Relaxed structures: IrCoNi4Al6

One point defect at a time was put into IrCoNi4Al6: Ni-on-Al antisite (next to 6 Al, 2 Co, 2 Ir and 4 Ni); Co-on-Ni antisite (site 1 of 4). The perfect cell has 24 atoms. Its lattice was held, and the atoms relaxed.

IrCoNi4Al6 (I4mm), relaxed in r2SCAN+rVV10:
{"group": "I4mm", "cell": {"a": 4.024, "c": 17.683}, "sites": [["Al", "4b", 0, 0.5, 0.0829], ["Al", "4b", 0, 0.5, 0.2456], ["Al", "4b", 0, 0.5, 0.4217], ["Co", "2a", 0, 0, 0.5003], ["Ir", "2a", 0, 0, 0.3344], ["Ni", "2a", 0, 0, 0.0032], ["Ni", "2a", 0, 0, 0.167], ["Ni", "2a", 0, 0, 0.6616], ["Ni", "2a", 0, 0, 0.833]]}

A neutral Ni-on-Al antisite (next to 6 Al, 2 Co, 2 Ir and 4 Ni) in IrCoNi4Al6 (I4mm), 24-atom cell, relaxed in r2SCAN:
24
Lattice="4.0325 -4.0325 0 -4.0325 -4.0325 0 2.0162 2.0162 -8.8607" pbc="T T T"
Ni 1.999 -6.048 -8.814
Co 4.032 -4.02 -8.849
Ni 2.033 -2.017 -8.814
Co 4.033 -0.012 -8.849
Al 0 -2.016 -7.452
Al 2.016 -4.032 -7.395
Al 4.032 -2.016 -7.403
Al 2.016 0 -7.394
Ni 0.002 -4.025 -5.994
Ni -0.002 -0.008 -5.994
Ni -2.007 -2.008 -5.91
Ni 2.007 -2.025 -5.91
Al 2.016 -4.032 -4.464
Al 0 -2.016 -4.497
Al 4.032 -2.016 -4.503
Al 2.016 0 -4.501
Ni -0.024 -4.034 -2.943
Ir -2.019 -2.034 -2.941
Ir 2.019 -1.999 -2.941
Ni 0.024 0.002 -2.943
Al 0 -6.049 -1.391
Al 2.016 -4.032 -1.412
Al 0 -2.016 -1.393
Ni -2.016 -4.032 -1.342

A neutral Ni-on-Al antisite (next to 6 Al, 2 Co, 2 Ir and 4 Ni) in IrCoNi4Al6 (I4mm), 24-atom cell, relaxed in PBEsol:
24
Lattice="4.0312 -4.0312 0 -4.0312 -4.0312 0 2.0156 2.0156 -8.8525" pbc="T T T"
Ni 2.002 -6.047 -8.808
Co 4.031 -4.018 -8.842
Ni 2.03 -2.016 -8.808
Co 4.032 -0.013 -8.842
Al 0 -2.016 -7.453
Al 2.016 -4.031 -7.391
Al 4.031 -2.016 -7.398
Al 2.016 0 -7.389
Ni 0.003 -4.022 -5.987
Ni -0.003 -0.009 -5.987
Ni -2.005 -2.006 -5.904
Ni 2.005 -2.025 -5.904
Al 2.016 -4.031 -4.456
Al 0 -2.016 -4.49
Al 4.031 -2.016 -4.497
Al 2.016 0 -4.495
Ni -0.026 -4.033 -2.939
Ir -2.018 -2.036 -2.935
Ir 2.018 -1.996 -2.935
Ni 0.026 0.002 -2.939
Al 0 -6.047 -1.389
Al 2.016 -4.031 -1.411
Al 0 -2.016 -1.391
Ni -2.016 -4.031 -1.345

A neutral Ni-on-Al antisite (next to 6 Al, 2 Co, 2 Ir and 4 Ni) in IrCoNi4Al6 (I4mm), 24-atom cell, relaxed in r2SCAN+rVV10:
24
Lattice="4.024 -4.024 0 -4.024 -4.024 0 2.012 2.012 -8.8415" pbc="T T T"
Ni 1.996 -6.036 -8.796
Co 4.024 -4.013 -8.83
Ni 2.028 -2.012 -8.796
Co 4.024 -0.011 -8.83
Al 2.012 -4.024 -7.379
Al 0 -2.012 -7.435
Al 4.024 -2.012 -7.387
Al 2.012 0 -7.378
Ni 0.003 -4.017 -5.981
Ni -0.003 -0.007 -5.981
Ni -2.003 -2.003 -5.897
Ni 2.003 -2.021 -5.897
Al 2.012 -4.024 -4.455
Al 0 -2.012 -4.488
Al 4.024 -2.012 -4.494
Al 2.012 0 -4.493
Ni -0.025 -4.025 -2.936
Ir -2.014 -2.03 -2.933
Ir 2.014 -1.994 -2.933
Ni 0.025 0.001 -2.936
Al 0 -6.036 -1.388
Al 2.012 -4.024 -1.409
Al 0 -2.012 -1.39
Ni -2.012 -4.024 -1.34

A neutral Co-on-Ni antisite (site 1 of 4) in IrCoNi4Al6 (I4mm), 24-atom cell, spin-polarized, relaxed in r2SCAN:
24
Lattice="4.0325 -4.0325 0 -4.0325 -4.0325 0 2.0162 2.0162 -8.8607" pbc="T T T"
Co 0 -4.032 -8.842
Ni -2.016 -2.016 -8.817
Co 2.016 -2.016 -8.813
Co 0 0 -8.847
Al 2.018 -4.024 -7.404
Al 0.008 -2.015 -7.404
Al 4.024 -2.018 -7.404
Al 2.015 -0.008 -7.404
Ni 0 -4.032 -5.954
Ni 0 0 -5.985
Ni -2.016 -2.016 -5.911
Ni 2.016 -2.016 -5.907
Al 2.026 -4.038 -4.502
Al -0.005 -2.006 -4.502
Al 4.038 -2.026 -4.502
Al 2.006 0.005 -4.502
Ni 0 -4.032 -2.959
Ir 2.016 -2.016 -2.964
Ir -2.016 -2.016 -2.948
Ni 0 0 -2.938
Al 0 -6.038 -1.386
Al -2.005 -4.033 -1.386
Al 2.005 -4.032 -1.386
Al 0 -2.027 -1.386

A neutral Co-on-Ni antisite (site 1 of 4) in IrCoNi4Al6 (I4mm), 24-atom cell, spin-polarized, relaxed in PBEsol:
24
Lattice="4.0312 -4.0312 0 -4.0312 -4.0312 0 2.0156 2.0156 -8.8525" pbc="T T T"
Co 0 -4.031 -8.848
Ni -2.016 -2.016 -8.799
Co 2.016 -2.016 -8.796
Co 0 0 -8.844
Al 2.015 -4.025 -7.394
Al 0.006 -2.016 -7.394
Al 4.025 -2.015 -7.394
Al 2.016 -0.006 -7.394
Ni 0 -4.031 -5.984
Ni 0 0 -5.987
Ni -2.016 -2.016 -5.911
Ni 2.016 -2.016 -5.906
Al 2.016 -4.034 -4.502
Al -0.003 -2.015 -4.502
Al 4.034 -2.016 -4.502
Al 2.015 0.003 -4.502
Ni 0 -4.031 -2.932
Ir -2.016 -2.016 -2.937
Ir 2.016 -2.016 -2.944
Ni 0 0 -2.939
Al -0.001 -6.037 -1.382
Al -2.006 -4.032 -1.382
Al 2.006 -4.031 -1.382
Al 0.001 -2.026 -1.382

A neutral Co-on-Ni antisite (site 1 of 4) in IrCoNi4Al6 (I4mm), 24-atom cell, spin-polarized, relaxed in r2SCAN+rVV10:
24
Lattice="4.024 -4.024 0 -4.024 -4.024 0 2.012 2.012 -8.8415" pbc="T T T"
Co 0 -4.024 -8.824
Ni -2.012 -2.012 -8.799
Co 2.012 -2.012 -8.793
Co 0 0 -8.828
Al 2.013 -4.016 -7.387
Al 0.008 -2.011 -7.387
Al 4.016 -2.013 -7.387
Al 2.011 -0.008 -7.387
Ni 0 0 -5.971
Ni 0 -4.024 -5.942
Ni -2.012 -2.012 -5.899
Ni 2.012 -2.012 -5.894
Al 2.022 -4.029 -4.493
Al -0.005 -2.002 -4.493
Al 4.029 -2.022 -4.493
Al 2.002 0.005 -4.493
Ni 0 -4.024 -2.952
Ir 2.012 -2.012 -2.956
Ir -2.012 -2.012 -2.941
Ni 0 0 -2.932
Al -0.001 -6.025 -1.382
Al -2.001 -4.025 -1.382
Al 2.001 -4.023 -1.382
Al 0.001 -2.023 -1.382
